Relaxed structures: Nb2Al

In Nb2Al, every Nb atom was replaced by Mo, Hf or W. Each began in the structure of Nb2Al, and the atoms and the lattice relaxed within its symmetry.

Nb2Al (P63/mmc), relaxed in r2SCAN (our DFT code):
{"group": "P6_3/mmc", "cell": {"a": 4.671, "c": 5.458}, "sites": [["Al", "2d", "1/3", "2/3", 0.75], ["Nb", "2a", 0, 0, 0], ["Nb", "2c", "1/3", "2/3", 0.25]]}

Nb2Al (P63/mmc), relaxed in vdW-DF-cx (VASP):
{"group": "P6_3/mmc", "cell": {"a": 4.653, "c": 5.456}, "sites": [["Al", "2d", "1/3", "2/3", 0.75], ["Nb", "2a", 0, 0, 0], ["Nb", "2c", "1/3", "2/3", 0.25]]}

Nb2Al (P63/mmc), relaxed in MS0 (VASP):
{"group": "P6_3/mmc", "cell": {"a": 4.657, "c": 5.445}, "sites": [["Al", "2d", "1/3", "2/3", 0.75], ["Nb", "2a", 0, 0, 0], ["Nb", "2c", "1/3", "2/3", 0.25]]}

Nb2Al (P63/mmc), relaxed in TPSS (VASP):
{"group": "P6_3/mmc", "cell": {"a": 4.655, "c": 5.462}, "sites": [["Al", "2d", "1/3", "2/3", 0.75], ["Nb", "2a", 0, 0, 0], ["Nb", "2c", "1/3", "2/3", 0.25]]}

Nb2Al (P63/mmc), relaxed in HSE06 (our DFT code):
{"group": "P6_3/mmc", "cell": {"a": 4.661, "c": 5.426}, "sites": [["Al", "2d", "1/3", "2/3", 0.75], ["Nb", "2a", 0, 0, 0], ["Nb", "2c", "1/3", "2/3", 0.25]]}

Mo2Al (P63/mmc), unstable to distortion according to a learned potential, relaxed in PBEsol (our DFT code):
{"group": "P6_3/mmc", "cell": {"a": 4.483, "c": 5.176}, "sites": [["Al", "2d", "1/3", "2/3", 0.75], ["Mo", "2a", 0, 0, 0], ["Mo", "2c", "1/3", "2/3", 0.25]]}

Mo2Al (P63/mmc), unstable to distortion according to a learned potential, relaxed in vdW-DF-cx (VASP):
{"group": "P6_3/mmc", "cell": {"a": 4.491, "c": 5.186}, "sites": [["Al", "2d", "1/3", "2/3", 0.75], ["Mo", "2a", 0, 0, 0], ["Mo", "2c", "1/3", "2/3", 0.25]]}

Mo2Al (P63/mmc), unstable to distortion according to a learned potential, relaxed in TPSS (VASP):
{"group": "P6_3/mmc", "cell": {"a": 4.505, "c": 5.215}, "sites": [["Al", "2d", "1/3", "2/3", 0.75], ["Mo", "2a", 0, 0, 0], ["Mo", "2c", "1/3", "2/3", 0.25]]}

Mo2Al (P63/mmc), unstable to distortion according to a learned potential, relaxed in HSE06 (our DFT code):
{"group": "P6_3/mmc", "cell": {"a": 4.493, "c": 5.167}, "sites": [["Al", "2d", "1/3", "2/3", 0.75], ["Mo", "2a", 0, 0, 0], ["Mo", "2c", "1/3", "2/3", 0.25]]}

Hf2Al (P63/mmc), relaxed in vdW-DF-cx (VASP):
{"group": "P6_3/mmc", "cell": {"a": 4.798, "c": 5.839}, "sites": [["Al", "2d", "1/3", "2/3", 0.75], ["Hf", "2a", 0, 0, 0], ["Hf", "2c", "1/3", "2/3", 0.25]]}

Hf2Al (P63/mmc), relaxed in MS0 (VASP):
{"group": "P6_3/mmc", "cell": {"a": 4.795, "c": 5.835}, "sites": [["Al", "2d", "1/3", "2/3", 0.75], ["Hf", "2a", 0, 0, 0], ["Hf", "2c", "1/3", "2/3", 0.25]]}

Hf2Al (P63/mmc), relaxed in TPSS (VASP):
{"group": "P6_3/mmc", "cell": {"a": 4.807, "c": 5.859}, "sites": [["Al", "2d", "1/3", "2/3", 0.75], ["Hf", "2a", 0, 0, 0], ["Hf", "2c", "1/3", "2/3", 0.25]]}

W2Al (P63/mmc), unstable to distortion according to a learned potential, relaxed in r2SCAN (our DFT code):
{"group": "P6_3/mmc", "cell": {"a": 4.5, "c": 5.249}, "sites": [["Al", "2d", "1/3", "2/3", 0.75], ["W", "2a", 0, 0, 0], ["W", "2c", "1/3", "2/3", 0.25]]}

W2Al (P63/mmc), unstable to distortion according to a learned potential, relaxed in PBEsol (our DFT code):
{"group": "P6_3/mmc", "cell": {"a": 4.483, "c": 5.236}, "sites": [["Al", "2d", "1/3", "2/3", 0.75], ["W", "2a", 0, 0, 0], ["W", "2c", "1/3", "2/3", 0.25]]}

W2Al (P63/mmc), unstable to distortion according to a learned potential, relaxed in vdW-DF-cx (VASP):
{"group": "P6_3/mmc", "cell": {"a": 4.49, "c": 5.237}, "sites": [["Al", "2d", "1/3", "2/3", 0.75], ["W", "2a", 0, 0, 0], ["W", "2c", "1/3", "2/3", 0.25]]}

W2Al (P63/mmc), unstable to distortion according to a learned potential, relaxed in TPSS (VASP):
{"group": "P6_3/mmc", "cell": {"a": 4.502, "c": 5.272}, "sites": [["Al", "2d", "1/3", "2/3", 0.75], ["W", "2a", 0, 0, 0], ["W", "2c", "1/3", "2/3", 0.25]]}

W2Al (P63/mmc), unstable to distortion according to a learned potential, relaxed in HSE06 (our DFT code):
{"group": "P6_3/mmc", "cell": {"a": 4.498, "c": 5.227}, "sites": [["Al", "2d", "1/3", "2/3", 0.75], ["W", "2a", 0, 0, 0], ["W", "2c", "1/3", "2/3", 0.25]]}

Hf2Al (P63/mmc), held on the lattice of Nb2Al, relaxed in r2SCAN (our DFT code):
{"group": "P6_3/mmc", "cell": {"a": 4.671, "c": 5.458}, "sites": [["Al", "2d", "1/3", "2/3", 0.75], ["Hf", "2a", 0, 0, 0], ["Hf", "2c", "1/3", "2/3", 0.25]]}

Hf2Al (P63/mmc), held on the lattice of Nb2Al, relaxed in PBEsol (our DFT code):
{"group": "P6_3/mmc", "cell": {"a": 4.635, "c": 5.428}, "sites": [["Al", "2d", "1/3", "2/3", 0.75], ["Hf", "2a", 0, 0, 0], ["Hf", "2c", "1/3", "2/3", 0.25]]}

Hf2Al (P63/mmc), held on the lattice of Nb2Al, relaxed in vdW-DF-cx (VASP):
{"group": "P6_3/mmc", "cell": {"a": 4.653, "c": 5.456}, "sites": [["Al", "2d", "1/3", "2/3", 0.75], ["Hf", "2a", 0, 0, 0], ["Hf", "2c", "1/3", "2/3", 0.25]]}

Hf2Al (P63/mmc), held on the lattice of Nb2Al, relaxed in TPSS (VASP):
{"group": "P6_3/mmc", "cell": {"a": 4.655, "c": 5.462}, "sites": [["Al", "2d", "1/3", "2/3", 0.75], ["Hf", "2a", 0, 0, 0], ["Hf", "2c", "1/3", "2/3", 0.25]]}

Hf2Al (P63/mmc), held on the lattice of Nb2Al, relaxed in HSE06 (our DFT code):
{"group": "P6_3/mmc", "cell": {"a": 4.661, "c": 5.426}, "sites": [["Al", "2d", "1/3", "2/3", 0.75], ["Hf", "2a", 0, 0, 0], ["Hf", "2c", "1/3", "2/3", 0.25]]}
